Relaxed structures from a DFT study of S on O's site in HfZrO4 (Cmmm)

They can include metastable forms and reference structures, such as a clean host or a free molecule. Learned potentials proposed many of the starting structures, and made any amorphous part.

A periodic cell (Hf12O47SZr12), relaxed in r2SCAN:
72
Lattice="6.855 -6.8707 0 -6.855 -6.8707 0 0 0 -9.7154" pbc="T T T"
O 2.053 -6.861 -9.714
S -4.812 -6.281 -9.713
O -0.195 -12.401 -8.07
Zr -0.042 -10.316 -8.093
O -3.39 -8.98 -8.102
O 3.389 -9.008 -8.146
O -0.033 -8.178 -8.071
Zr 3.362 -6.911 -8.066
O -0.026 -5.549 -8.091
O 3.409 -4.767 -8.087
Zr -0.043 -3.437 -8.095
O -0.052 -1.312 -8.116
Zr -3.175 -6.913 -8.005
O -3.174 -4.748 -7.983
Hf -3.427 -10.303 -6.471
O 1.352 -10.331 -6.513
Hf 3.447 -10.271 -6.478
Hf -6.833 -6.853 -6.497
O -4.749 -6.856 -6.543
Hf 0.034 -6.853 -6.451
O 4.771 -6.906 -6.49
O 1.353 -3.417 -6.516
O -1.348 -10.268 -6.439
O 2.087 -6.867 -6.449
O -1.321 -3.358 -6.432
O -2.033 -6.867 -6.325
O 0.017 -12.416 -4.858
Zr 0.04 -10.294 -4.857
O -3.495 -8.973 -4.857
O 3.425 -8.952 -4.858
O 0.075 -8.19 -4.858
Zr 3.494 -6.863 -4.857
Zr -3.545 -6.836 -4.855
O 0.056 -5.516 -4.856
O 3.431 -4.751 -4.856
O -3.46 -4.733 -4.856
Zr 0.052 -3.397 -4.857
O 0.055 -1.288 -4.858
O -2.032 -6.873 -3.387
O -1.348 -10.268 -3.275
Hf 0.033 -6.855 -3.263
O 2.087 -6.866 -3.266
O -1.32 -3.358 -3.282
Hf -3.426 -10.3 -3.241
O 1.352 -10.329 -3.203
Hf 3.448 -10.268 -3.238
Hf -6.834 -6.854 -3.22
O -4.751 -6.854 -3.169
O 4.77 -6.904 -3.224
O 1.354 -3.417 -3.199
Zr -3.177 -6.908 -1.71
O -3.174 -4.748 -1.734
O -0.193 -12.402 -1.645
Zr -0.041 -10.316 -1.621
O -3.391 -8.978 -1.611
O 3.388 -9.007 -1.568
O -0.03 -8.179 -1.643
Zr 3.36 -6.911 -1.648
O -0.027 -5.549 -1.624
O 3.408 -4.767 -1.627
Zr -0.042 -3.438 -1.619
O -0.053 -1.312 -1.6
O -1.376 -10.284 0
O 1.314 -10.288 0.001
O -2.017 -6.92 0
Hf 0.036 -6.891 0
Hf 6.582 -6.912 -0.002
O 4.622 -6.843 0
Hf -3.466 -3.614 0
Hf 3.397 -3.472 0
O -1.366 -3.415 0.001
O 1.324 -3.42 0.001

A periodic cell (Hf12O47SZr12, charge +2), relaxed in r2SCAN:
72
Lattice="6.855 -6.8707 0 -6.855 -6.8707 0 0 0 -9.7154" pbc="T T T"
O -1.382 -10.324 -9.696
O 1.33 -10.269 -9.713
Hf 6.578 -6.904 -9.679
O 2.086 -6.804 -9.698
S -4.694 -7.539 -9.519
O -3.772 -8.625 -8.59
O -0.011 -12.435 -8.119
Zr -0.015 -10.314 -8.096
O 3.403 -8.916 -8.086
O 0 -8.19 -8.093
O -0.131 -5.574 -8.053
O -3.415 -4.656 -8.096
O 3.422 -4.663 -8.094
Zr -0.047 -3.446 -8.095
Zr 3.393 -6.829 -8.044
Zr -3.017 -6.586 -7.963
O -0.162 -1.347 -8.043
O -4.685 -6.829 -6.572
O -1.399 -10.25 -6.493
O 1.331 -10.305 -6.486
Hf -6.778 -6.868 -6.478
O 4.806 -6.815 -6.483
O 1.341 -3.418 -6.507
Hf 3.404 -10.221 -6.443
Hf 0.081 -6.904 -6.436
O 2.127 -6.837 -6.433
Hf 3.391 -3.549 -6.357
O -1.373 -3.44 -6.448
O -2.005 -6.943 -6.291
Zr -0.009 -10.318 -4.853
O -3.488 -8.993 -4.88
Zr -3.556 -6.879 -4.859
O 0.07 -5.544 -4.864
O -3.479 -4.756 -4.883
Zr -0.009 -3.437 -4.853
O 0.053 -12.433 -4.848
O 3.433 -8.976 -4.814
O 0.078 -8.219 -4.842
Zr 3.553 -6.906 -4.839
O 3.424 -4.769 -4.848
O 0.063 -1.305 -4.839
O -2.016 -6.885 -3.387
Hf 0.065 -6.867 -3.264
O 2.116 -6.865 -3.284
O -1.371 -3.476 -3.26
O -1.351 -10.357 -3.25
Hf -3.443 -10.253 -3.229
O 1.329 -10.334 -3.221
Hf -6.803 -6.871 -3.192
O 4.805 -6.825 -3.198
Hf -3.449 -3.498 -3.237
O 1.335 -3.403 -3.215
O -4.711 -6.881 -3.132
O -3.27 -8.996 -1.659
O 3.404 -8.975 -1.653
Zr 3.357 -6.891 -1.664
Zr -3.12 -6.844 -1.729
O 3.381 -4.77 -1.674
Zr -0.021 -10.314 -1.617
O -0.004 -8.193 -1.62
O -0.027 -5.565 -1.639
O -3.431 -4.779 -1.571
Zr -0.041 -3.444 -1.622
O -0.122 -1.331 -1.614
O 0.07 -12.453 -1.518
Hf 3.412 -3.537 -0.097
Hf 3.398 -10.214 -0.015
Hf 0.065 -6.876 -0.001
O -1.996 -6.797 -0.006
O 4.644 -6.833 -0.004
O 1.313 -3.493 -0.012
O -1.383 -3.415 0.001

A periodic cell (Hf12O47SZr12, charge +4), relaxed in r2SCAN:
72
Lattice="6.855 -6.8707 0 -6.855 -6.8707 0 0 0 -9.7154" pbc="T T T"
O 1.291 -10.288 -9.662
O 4.756 -6.951 -9.711
O 2.133 -6.864 -9.665
O 1.262 -3.563 -9.662
Hf 3.295 -3.622 -9.668
Hf 3.388 -10.281 -9.63
O -1.965 -6.972 -9.62
Hf 0.134 -6.665 -9.618
O -0.012 -12.355 -8.154
Zr -0.106 -10.192 -8.086
O -3.54 -8.977 -8.146
O 3.381 -9.034 -8.059
O 0.055 -8.121 -8.085
O -3.491 -4.857 -8.133
Zr -0.078 -3.351 -8.059
O 0.121 -1.235 -8.142
Zr 3.468 -6.914 -8.029
O -0.04 -5.484 -8.002
O 3.468 -4.794 -8.019
Zr -3.2 -6.932 -7.942
Hf 0.092 -13.639 -6.493
Hf 3.324 -10.4 -6.466
O 1.241 -10.298 -6.464
O -1.428 -10.166 -6.467
O 2.143 -6.875 -6.452
O 4.852 -6.934 -6.481
O -4.686 -6.849 -6.453
O -1.435 -3.399 -6.47
O 1.282 -3.389 -6.466
Hf 3.335 -3.389 -6.452
O -2.042 -6.947 -6.358
Hf 0.102 -6.866 -6.441
O 3.382 -9.028 -4.879
Zr 3.517 -6.911 -4.885
O 0.007 -5.477 -4.902
O 3.476 -4.797 -4.895
Zr -0.085 -3.359 -4.87
O -0.06 -12.355 -4.825
Zr -0.111 -10.197 -4.845
O -3.556 -9.002 -4.76
O 0.094 -8.131 -4.818
Zr -3.414 -6.924 -4.771
O -3.457 -4.809 -4.822
O 0.097 -1.245 -4.84
O 1.29 -10.295 -3.27
Hf 3.387 -10.277 -3.307
O -1.948 -6.977 -3.293
O 2.146 -6.855 -3.263
Hf 6.749 -6.84 -3.259
Hf 0.139 -6.675 -3.298
O 1.259 -3.545 -3.256
O 4.762 -6.96 -3.203
Hf 3.291 -3.628 -3.242
O -1.41 -3.401 -3.205
O -1.476 -9.989 -3.056
O -4.787 -6.633 -3.013
O -0.129 -12.368 -1.618
Zr 0.115 -10.343 -1.608
O -3.752 -9.18 -1.593
O 3.345 -9.081 -1.605
Zr -2.128 -8.071 -1.601
O -0.025 -8.097 -1.594
Zr 3.375 -6.973 -1.615
O 0.001 -5.499 -1.601
O -3.683 -4.866 -1.599
O 3.429 -4.883 -1.594
Zr -0.033 -3.374 -1.605
O 0.073 -1.266 -1.596
S -4.188 -6.387 -1.544
O -1.469 -10.002 -0.14
Hf 6.687 -6.83 -0.012
O -1.412 -3.41 -0.003

A periodic cell (Hf12O47SZr12, charge +1, atomic moments summing to 0.7 μB), relaxed in r2SCAN:
72
Lattice="6.855 -6.8707 0 -6.855 -6.8707 0 0 0 -9.7154" pbc="T T T"
O -0.116 -12.421 -8.118
Zr -0.021 -10.308 -8.094
O -3.36 -8.957 -8.098
O 3.394 -8.989 -8.098
O -0.031 -8.182 -8.078
O -0.031 -5.557 -8.079
O -3.353 -4.785 -8.097
O 3.396 -4.754 -8.098
Zr -0.02 -3.43 -8.095
O -0.105 -1.317 -8.122
Zr -3.07 -6.875 -7.953
Zr 3.324 -6.872 -8.049
O -4.728 -6.87 -6.558
O -1.349 -10.302 -6.461
O 1.345 -10.337 -6.502
Hf -6.815 -6.869 -6.505
O 4.784 -6.873 -6.514
Hf -3.429 -3.437 -6.472
O -1.347 -3.434 -6.462
O 1.345 -3.405 -6.502
Hf 3.426 -3.435 -6.471
Hf 0.063 -6.869 -6.437
O 2.101 -6.87 -6.42
O -2.003 -6.87 -6.283
O 0.039 -12.438 -4.859
Zr 0.016 -10.316 -4.859
O -3.476 -8.984 -4.859
O 3.436 -8.985 -4.859
O 0.079 -8.213 -4.859
Zr -3.569 -6.871 -4.859
Zr 3.549 -6.872 -4.86
O 0.078 -5.525 -4.859
O -3.475 -4.758 -4.859
O 3.438 -4.757 -4.859
Zr 0.016 -3.422 -4.859
O 0.04 -1.301 -4.859
O -2.002 -6.87 -3.437
O -1.348 -10.303 -3.258
Hf 0.064 -6.869 -3.283
O 2.102 -6.87 -3.298
O -1.347 -3.433 -3.257
O 1.345 -10.337 -3.216
Hf -6.814 -6.869 -3.213
O -4.727 -6.87 -3.16
O 4.784 -6.873 -3.206
Hf -3.429 -3.438 -3.246
O 1.345 -3.405 -3.216
Hf 3.425 -3.434 -3.247
Zr -3.065 -6.875 -1.764
Zr 3.326 -6.872 -1.67
O -0.117 -12.421 -1.6
Zr -0.022 -10.308 -1.624
O -3.357 -8.957 -1.62
O 3.394 -8.989 -1.62
O -0.034 -8.181 -1.64
O -0.034 -5.558 -1.639
O -3.35 -4.785 -1.622
O 3.397 -4.753 -1.621
Zr -0.021 -3.431 -1.623
O -0.106 -1.317 -1.596
O -1.357 -10.308 -0.001
O 1.339 -10.333 -0.002
Hf 3.421 -10.309 -0.001
O -2.01 -6.875 0
Hf 0.041 -6.869 -0.001
O 2.04 -6.871 -0.002
O 4.545 -6.872 -0.001
Hf 6.464 -6.87 -0.001
S -4.83 -6.845 -0.004
O -1.356 -3.428 -0.001
O 1.339 -3.413 -0.002
Hf 3.42 -3.436 -0.001

A periodic cell (Hf12O47SZr12, charge +3, atomic moments summing to 0.7 μB), relaxed in r2SCAN:
72
Lattice="6.855 -6.8707 0 -6.855 -6.8707 0 0 0 -9.7154" pbc="T T T"
O 1.292 -10.27 -9.674
O 2.16 -6.878 -9.698
O 4.765 -6.949 -9.698
O 1.271 -3.567 -9.678
Hf 3.306 -3.634 -9.677
O -1.403 -3.405 -9.712
Hf 3.396 -10.255 -9.619
Hf 0.174 -6.652 -9.619
O -1.879 -6.989 -9.546
O -0.018 -12.341 -8.161
O -3.554 -8.982 -8.164
O 0.134 -1.234 -8.164
Zr -0.074 -10.178 -8.086
O 0.127 -8.12 -8.084
O -3.481 -4.822 -8.113
Zr -0.054 -3.341 -8.064
O 3.369 -9.016 -8.045
Zr -3.256 -6.912 -7.952
Zr 3.436 -6.908 -8.026
O 0.03 -5.472 -8.001
O 3.456 -4.796 -8.024
Hf 0.071 -13.64 -6.502
Hf 3.333 -10.386 -6.454
O 1.246 -10.3 -6.453
O -1.423 -10.159 -6.492
O -4.718 -6.85 -6.455
O 4.833 -6.94 -6.508
O -1.426 -3.392 -6.497
O 1.282 -3.377 -6.451
Hf 3.34 -3.382 -6.461
O -2.039 -6.939 -6.427
Hf 0.072 -6.864 -6.44
O 2.134 -6.882 -6.431
O -0.132 -12.346 -4.869
Zr 3.54 -6.916 -4.878
O -0.006 -5.482 -4.89
O -3.395 -4.798 -4.85
O 3.471 -4.801 -4.904
Zr -0.108 -3.358 -4.869
O -0.009 -1.264 -4.885
Zr -0.136 -10.218 -4.845
O -3.503 -9.024 -4.787
O 3.386 -9.041 -4.838
O 0.065 -8.138 -4.815
Zr -3.454 -6.922 -4.726
Hf -0.008 -13.709 -3.277
O 1.286 -10.322 -3.276
Hf 3.375 -10.33 -3.299
O 2.146 -6.864 -3.258
O -4.859 -6.705 -3.332
Hf 0.136 -6.696 -3.294
Hf 3.299 -3.615 -3.261
O 1.261 -3.51 -3.269
O -1.965 -6.955 -3.234
O 4.776 -6.958 -3.216
O -1.417 -3.436 -3.187
O -1.468 -10.013 -3.076
O -0.164 -12.355 -1.631
Zr 0.097 -10.34 -1.614
O -3.735 -9.191 -1.594
O 3.36 -9.094 -1.616
O -0.046 -8.099 -1.598
Zr 3.437 -6.978 -1.642
O 0.018 -5.497 -1.604
O 3.434 -4.883 -1.61
Zr -0.029 -3.369 -1.611
O 0.071 -1.267 -1.594
Zr -2.155 -8.025 -1.544
O -3.721 -4.88 -1.481
S -4.236 -6.381 -1.172
O -1.47 -9.996 -0.135
Hf 6.701 -6.808 -0.023

A periodic cell (Hf12O47SZr12, charge +6), relaxed in r2SCAN:
72
Lattice="6.855 -6.8707 0 -6.855 -6.8707 0 0 0 -9.7154" pbc="T T T"
O 1.263 -3.587 -9.653
Hf 3.288 -3.627 -9.664
O 1.322 -10.256 -9.628
Hf 3.42 -10.212 -9.596
Hf 6.619 -6.998 -9.617
O 2.101 -6.837 -9.648
Hf 0.104 -6.643 -9.609
O 0.004 -12.402 -8.202
O -3.54 -8.962 -8.167
O -3.487 -4.837 -8.162
Zr -0.115 -10.22 -8.088
O 0.017 -8.139 -8.114
O 0.092 -1.28 -8.074
O 3.393 -9.009 -8.034
Zr -3.217 -6.918 -7.971
Zr 3.44 -6.875 -8.013
O -0.076 -5.515 -7.985
O 3.477 -4.773 -8.015
Zr -0.081 -3.416 -8.046
Hf 0.108 -13.588 -6.481
Hf 3.316 -10.415 -6.469
O 1.222 -10.342 -6.459
O -1.425 -10.184 -6.471
O 4.855 -6.885 -6.491
O -1.441 -3.439 -6.474
O 1.277 -3.418 -6.458
Hf 3.336 -3.356 -6.454
O -2.044 -6.956 -6.393
Hf 0.096 -6.938 -6.447
O 2.134 -6.864 -6.433
O -4.681 -6.824 -6.445
O 3.398 -8.994 -4.915
Zr 3.534 -6.864 -4.889
O -0.044 -5.519 -4.916
O 3.498 -4.77 -4.898
Zr -0.1 -3.436 -4.879
O 0.065 -1.295 -4.894
O -0.065 -12.405 -4.764
Zr -0.138 -10.233 -4.837
O 0.046 -8.157 -4.797
Zr -3.338 -6.905 -4.8
O -3.428 -4.792 -4.8
O -3.533 -8.979 -4.749
Hf 3.414 -10.197 -3.35
O 1.31 -10.303 -3.297
O 2.131 -6.844 -3.29
Hf 0.124 -6.672 -3.304
O 1.262 -3.558 -3.272
Hf -0.135 -0.144 -3.349
O -1.983 -6.975 -3.197
O 4.773 -6.926 -3.157
Hf 3.287 -3.62 -3.25
O -1.403 -3.367 -3.188
O -1.432 -10.033 -3.003
O -4.778 -6.633 -3.026
Zr 0.235 -10.161 -1.603
O -3.763 -9.15 -1.593
O 3.286 -9.069 -1.608
Zr -2.083 -8.166 -1.588
O 0.037 -8.103 -1.592
Zr 3.3 -6.947 -1.613
S -4.697 -6.089 -1.606
O 0.001 -5.505 -1.607
O -3.814 -4.878 -1.647
O 3.414 -4.869 -1.598
Zr -0.005 -3.406 -1.606
O 0.091 -1.253 -1.587
O 0.632 -12.443 -1.494
O -1.431 -10.032 -0.193
O -2.023 -6.95 0.001
O 4.719 -6.939 -0.014
O -1.399 -3.376 -0.017

A periodic cell (Hf12O47SZr12, charge +5, atomic moments summing to 0.7 μB), relaxed in r2SCAN:
72
Lattice="6.855 -6.8707 0 -6.855 -6.8707 0 0 0 -9.7154" pbc="T T T"
O 1.319 -10.312 -9.662
O -2 -6.968 -9.685
Hf 6.622 -6.865 -9.703
O 2.111 -6.839 -9.653
O 1.267 -3.582 -9.665
Hf 3.289 -3.629 -9.673
Hf 3.41 -10.222 -9.609
Hf 0.117 -6.646 -9.621
O -0.021 -12.367 -8.165
O -3.542 -8.967 -8.166
O -3.483 -4.849 -8.165
Zr -0.097 -10.2 -8.093
O 0.043 -8.121 -8.102
Zr -0.07 -3.355 -8.064
O 0.122 -1.241 -8.128
O 3.377 -9.021 -8.043
Zr -3.208 -6.931 -7.963
Zr 3.455 -6.889 -8.029
O -0.06 -5.486 -8.003
O 3.483 -4.783 -8.023
Hf 0.102 -13.629 -6.481
O 1.241 -10.315 -6.467
O -1.418 -10.165 -6.478
Hf 0.11 -6.876 -6.452
O 4.852 -6.919 -6.492
O -4.675 -6.828 -6.451
Hf -3.524 -3.555 -6.475
O -1.431 -3.4 -6.48
O 1.286 -3.397 -6.465
Hf 3.345 -3.37 -6.465
O -2.032 -6.952 -6.394
O 2.144 -6.855 -6.446
O 3.387 -9.003 -4.924
Zr 3.533 -6.877 -4.889
O -0.032 -5.488 -4.905
O 3.498 -4.777 -4.905
Zr -0.085 -3.367 -4.874
O -0.081 -12.367 -4.803
Zr -0.115 -10.209 -4.849
O -3.536 -8.987 -4.766
O 0.063 -8.134 -4.818
Zr -3.346 -6.919 -4.819
O -3.425 -4.799 -4.809
O 0.095 -1.249 -4.838
Hf 3.407 -10.2 -3.353
O 1.315 -10.321 -3.287
Hf 6.71 -6.871 -3.258
O 2.13 -6.844 -3.293
Hf 0.126 -6.674 -3.299
O 1.265 -3.553 -3.269
Hf 3.287 -3.62 -3.252
O -1.981 -6.989 -3.219
O 4.747 -6.976 -3.181
O -1.407 -3.376 -3.2
O -1.456 -10.001 -3.038
O -4.762 -6.607 -3.03
O -0.034 -12.398 -1.592
Zr 0.168 -10.364 -1.615
O -3.746 -9.162 -1.6
O 3.311 -9.078 -1.613
Zr -2.039 -8.185 -1.583
O 0.034 -8.121 -1.596
Zr 3.308 -6.961 -1.62
S -4.241 -6.297 -1.633
O 0.004 -5.5 -1.61
O -3.679 -4.895 -1.641
O 3.424 -4.876 -1.605
Zr -0.019 -3.38 -1.611
O 0.116 -1.266 -1.586
O -1.456 -9.999 -0.172
O 4.711 -6.978 -0.013
O -1.406 -3.392 -0.016

A periodic cell (Hf12O47SZr12), relaxed in r2SCAN:
72
Lattice="6.855 -6.8707 0 -6.855 -6.8707 0 0 0 -9.7154" pbc="T T T"
O -2.122 -6.823 -9.67
S 0.649 -12.359 -8.103
Zr -0.08 -10.032 -8.114
O -3.413 -8.951 -8.107
O 3.44 -8.942 -8.107
O 0.051 -8.054 -8.107
Zr -3.662 -6.805 -8.106
Zr 3.371 -6.827 -8.106
O -0.018 -5.511 -8.105
O -3.385 -4.713 -8.106
O 3.426 -4.726 -8.105
Zr -0.037 -3.463 -8.106
O -0.077 -1.368 -8.106
O -1.347 -10.267 -6.501
Hf -3.444 -10.249 -6.487
Hf 3.411 -10.248 -6.483
O 1.352 -10.116 -6.462
O 4.772 -6.89 -6.497
O -2.122 -6.826 -6.542
Hf -0.057 -6.808 -6.46
O 2.06 -6.838 -6.474
O -1.342 -3.397 -6.46
O 1.335 -3.401 -6.485
O -4.777 -7.154 -6.357
Hf -0.047 -0.23 -6.387
O 0.011 -12.449 -4.925
Zr 0.02 -10.335 -4.889
O -0.048 -8.191 -4.886
Zr -3.389 -6.88 -4.869
Zr 3.425 -6.856 -4.865
O -3.465 -4.752 -4.903
O 3.432 -4.757 -4.904
O -3.362 -9.001 -4.824
O 3.462 -8.969 -4.832
O -0.007 -5.556 -4.84
Zr 0.01 -3.476 -4.847
O -0.024 -1.376 -4.73
Hf 0.028 -13.657 -3.248
O -1.315 -10.361 -3.249
O 1.345 -10.31 -3.249
O -2.058 -6.872 -3.248
Hf 0.005 -6.94 -3.248
O 2.079 -6.877 -3.248
O -4.758 -6.832 -3.248
O 4.775 -6.792 -3.247
Hf -3.419 -3.462 -3.248
O -1.35 -3.51 -3.248
O 1.369 -3.481 -3.249
Hf 3.463 -3.472 -3.249
O -0.021 -1.374 -1.764
O -3.364 -9.002 -1.671
O 3.46 -8.97 -1.663
O -0.006 -5.554 -1.658
Zr 0.009 -3.475 -1.651
O 0.011 -12.448 -1.57
Zr 0.02 -10.334 -1.615
O -0.047 -8.189 -1.609
Zr -3.388 -6.882 -1.627
Zr 3.425 -6.857 -1.632
O -3.465 -4.753 -1.595
O 3.43 -4.757 -1.594
O -4.777 -7.151 -0.138
Hf -0.046 -0.228 -0.107
Hf -3.445 -10.252 -0.01
O -1.35 -10.269 0
Hf 3.411 -10.251 -0.014
O 1.35 -10.12 -0.035
O 4.772 -6.891 0
Hf -0.057 -6.804 -0.036
O 2.06 -6.835 -0.022
O -1.342 -3.4 -0.037
O 1.334 -3.403 -0.012

A periodic cell (Hf12O47SZr12, charge +2), relaxed in r2SCAN:
72
Lattice="6.855 -6.8707 0 -6.855 -6.8707 0 0 0 -9.7154" pbc="T T T"
O -1.336 -10.296 -9.699
O -5.105 -6.543 -9.256
S 0.716 -12.462 -8.294
Zr 0.01 -10.017 -8.134
O -3.4 -8.952 -8.119
O 3.416 -8.948 -8.093
O -0.025 -8.063 -8.089
Zr 3.351 -6.845 -8.083
O -0.066 -5.545 -8.109
O -3.381 -4.734 -8.092
O 3.402 -4.746 -8.096
Zr -0.005 -3.493 -8.098
O -0.101 -1.393 -8.104
Zr -3.292 -6.865 -7.998
O -1.322 -10.364 -6.563
Hf -3.427 -10.29 -6.476
Hf 3.429 -10.273 -6.477
O 1.345 -10.199 -6.487
O 4.805 -6.869 -6.52
O -1.337 -3.418 -6.458
O 1.343 -3.42 -6.479
O -4.748 -7.064 -6.446
O -2.066 -6.821 -6.407
Hf 0.026 -6.8 -6.426
O 2.079 -6.841 -6.449
Hf -0.01 -0.285 -6.38
O 0.02 -12.486 -4.955
Zr 0 -10.358 -4.898
O -0.037 -8.222 -4.9
Zr -3.498 -6.859 -4.853
Zr 3.494 -6.854 -4.863
O -3.462 -4.754 -4.879
O 3.445 -4.745 -4.87
O -3.379 -8.98 -4.845
O 3.459 -8.964 -4.841
O -0.001 -5.579 -4.807
Zr -0.008 -3.505 -4.838
O 0.008 -1.39 -4.733
O 1.33 -10.358 -3.256
Hf 0.022 -6.991 -3.254
O 2.071 -6.892 -3.288
O 1.366 -3.499 -3.254
Hf -0.003 -13.653 -3.245
Hf -3.418 -10.296 -3.242
O -1.333 -10.344 -3.246
Hf 3.427 -10.3 -3.245
O -2.083 -6.876 -3.235
O -4.772 -6.814 -3.204
O 4.769 -6.823 -3.217
O -1.352 -3.504 -3.233
O 0.054 -1.402 -1.783
O 3.438 -8.96 -1.65
Zr 3.33 -6.852 -1.654
Zr -3.325 -6.834 -1.713
O -0.02 -5.592 -1.667
Zr 0.028 -3.522 -1.655
Zr 0.003 -10.382 -1.621
O -3.487 -8.934 -1.594
O -0.048 -8.22 -1.608
O -3.457 -4.756 -1.586
O 3.432 -4.747 -1.614
O -0.045 -12.504 -1.546
Hf -0.03 -6.832 -0.052
Hf -0.264 -0.356 -0.144
Hf -3.425 -10.301 -0.002
Hf 3.435 -10.254 -0.003
O 1.363 -10.132 -0.05
O -2.147 -6.867 -0.002
O 4.674 -6.894 -0.012
O 2.023 -6.842 -0.004
O 1.341 -3.434 0
O -1.329 -3.342 -0.043

A periodic cell (Hf12O47SZr12, charge +4), relaxed in r2SCAN:
72
Lattice="6.855 -6.8707 0 -6.855 -6.8707 0 0 0 -9.7154" pbc="T T T"
O -1.336 -10.36 -9.678
O -2.103 -6.883 -9.71
O 2.025 -6.799 -9.707
O -4.937 -6.639 -9.675
O 1.335 -3.421 -9.704
Hf 3.39 -3.425 -9.706
O 1.345 -10.878 -9.511
S 1.263 -12.308 -8.766
O 3.3 -8.96 -8.124
O -3.346 -8.947 -8.097
O -0.025 -8.084 -8.078
Zr 3.343 -6.828 -8.076
O -0.047 -5.502 -8.085
O -3.15 -4.709 -8.108
O 3.398 -4.729 -8.074
Zr 0.009 -3.438 -8.069
O 0.025 -1.239 -8.121
Zr -0.266 -9.979 -7.993
Zr -3.252 -6.848 -7.981
O 1.268 -10.393 -6.621
Hf 3.412 -10.268 -6.49
O -4.779 -6.929 -6.49
O 4.812 -6.862 -6.525
O 1.296 -3.388 -6.454
O -1.36 -3.313 -6.468
O -1.389 -10.322 -6.42
O -2.057 -6.857 -6.4
Hf 0.04 -6.774 -6.407
O 2.077 -6.825 -6.447
Hf 3.348 -3.416 -6.441
Hf -0.004 -0.253 -6.323
O 0.016 -12.476 -4.938
Zr 0.095 -10.359 -4.875
O 3.361 -8.976 -4.856
O 0.034 -8.243 -4.903
Zr 3.478 -6.849 -4.852
O -3.479 -4.733 -4.878
O 3.404 -4.741 -4.854
O -3.461 -8.959 -4.839
Zr -3.506 -6.85 -4.833
O -0.032 -5.58 -4.783
Zr -0.085 -3.512 -4.824
O -0.011 -1.376 -4.761
O -1.348 -10.347 -3.277
O 2.055 -6.876 -3.276
O 1.334 -3.474 -3.27
Hf -0.01 -13.665 -3.239
O 1.298 -10.402 -3.184
Hf 3.407 -10.296 -3.228
Hf 0.01 -7.012 -3.239
O -2.084 -6.909 -3.242
O 4.755 -6.856 -3.213
O -4.779 -6.792 -3.191
O -1.379 -3.461 -3.207
Hf 3.385 -3.411 -3.247
O 0.029 -1.401 -1.781
Zr -0.156 -10.385 -1.69
Zr -3.327 -6.837 -1.678
Zr 3.311 -6.833 -1.653
O -0.043 -5.597 -1.663
Zr 0.065 -3.526 -1.67
O -0.116 -12.497 -1.565
O 3.31 -8.972 -1.597
O -3.463 -8.945 -1.587
O -3.386 -4.738 -1.566
O 3.419 -4.729 -1.613
O 0.024 -8.274 -1.539
Hf -0.275 -0.329 -0.185
O 4.671 -6.908 -0.003
Hf -0.019 -6.793 -0.028
Hf -3.244 -3.366 -0.002
O -1.274 -3.212 -0.035

A periodic cell (Hf12O47SZr12, charge +1, atomic moments summing to 0.7 μB), relaxed in r2SCAN:
72
Lattice="6.855 -6.8707 0 -6.855 -6.8707 0 0 0 -9.7154" pbc="T T T"
O -1.334 -10.192 -9.694
O 1.347 -10.209 -9.697
S -0.06 -12.329 -8.098
Zr 0.027 -9.885 -8.099
O -3.423 -8.97 -8.099
O 3.416 -8.974 -8.099
O -0.016 -7.957 -8.098
Zr -3.427 -6.862 -8.098
Zr 3.429 -6.865 -8.098
O 0.006 -5.492 -8.098
O -3.451 -4.752 -8.099
O 3.468 -4.753 -8.098
Zr 0.013 -3.469 -8.099
O 0.012 -1.383 -8.099
Hf -3.414 -10.285 -6.477
Hf 3.433 -10.289 -6.477
O -1.334 -10.189 -6.503
O 1.348 -10.213 -6.502
O 4.796 -6.969 -6.475
O -4.8 -6.948 -6.478
O -2.085 -6.826 -6.479
O 2.083 -6.83 -6.482
O -1.333 -3.409 -6.465
O 1.346 -3.411 -6.46
Hf -0.001 -6.764 -6.428
Hf 0.004 -0.329 -6.336
O -0.001 -12.475 -4.923
Zr 0 -10.357 -4.887
O 0.005 -8.203 -4.902
Zr -3.427 -6.869 -4.854
Zr 3.426 -6.872 -4.855
O -3.457 -4.758 -4.881
O 3.468 -4.759 -4.883
O -3.425 -8.982 -4.845
O 3.427 -8.984 -4.846
O -0.002 -5.566 -4.795
Zr 0.003 -3.504 -4.825
O -0.001 -1.409 -4.685
Hf -0.002 -13.65 -3.241
Hf -3.413 -10.319 -3.242
O -1.322 -10.335 -3.242
O 1.327 -10.336 -3.241
Hf 0 -6.991 -3.241
O -2.082 -6.895 -3.241
O 2.082 -6.894 -3.241
O -4.773 -6.821 -3.241
O 4.771 -6.825 -3.241
O -1.364 -3.508 -3.241
O 1.371 -3.511 -3.241
Hf -3.439 -3.447 -3.241
O 0.004 -1.409 -1.796
O 0 -5.567 -1.687
Zr 0.004 -3.504 -1.658
O -0.002 -12.474 -1.559
Zr 0 -10.357 -1.597
O -3.425 -8.983 -1.637
O 3.427 -8.984 -1.636
O 0.002 -8.203 -1.58
Zr -3.428 -6.871 -1.628
Zr 3.425 -6.871 -1.627
O -3.457 -4.759 -1.601
O 3.468 -4.759 -1.599
Hf -0.002 -6.764 -0.053
Hf 0.003 -0.327 -0.145
Hf -3.414 -10.285 -0.004
Hf 3.433 -10.289 -0.006
O 4.796 -6.968 -0.007
O -4.799 -6.949 -0.004
O -2.086 -6.826 -0.003
O 2.083 -6.83 0
O -1.332 -3.409 -0.018
O 1.346 -3.412 -0.023
